Relaxed structures: La2ScIn9

In La2ScIn9, every In atom was replaced by Ga or Tl. Each began in the structure of La2ScIn9, and the atoms and the lattice relaxed within its symmetry.

La2ScTl9 (P-3m1), held on the lattice of La2ScIn9, relaxed in PBEsol (Quantum ESPRESSO):
{"group": "P-3m1", "cell": {"a": 6.547, "c": 8.004}, "sites": [["La", "2d", "1/3", "2/3", 0.1563], ["Sc", "1b", 0, 0, 0.5], ["Tl", "3f", 0, 0.5, 0.5], ["Tl", "6i", 0.1633, 0.3266, 0.823]]}
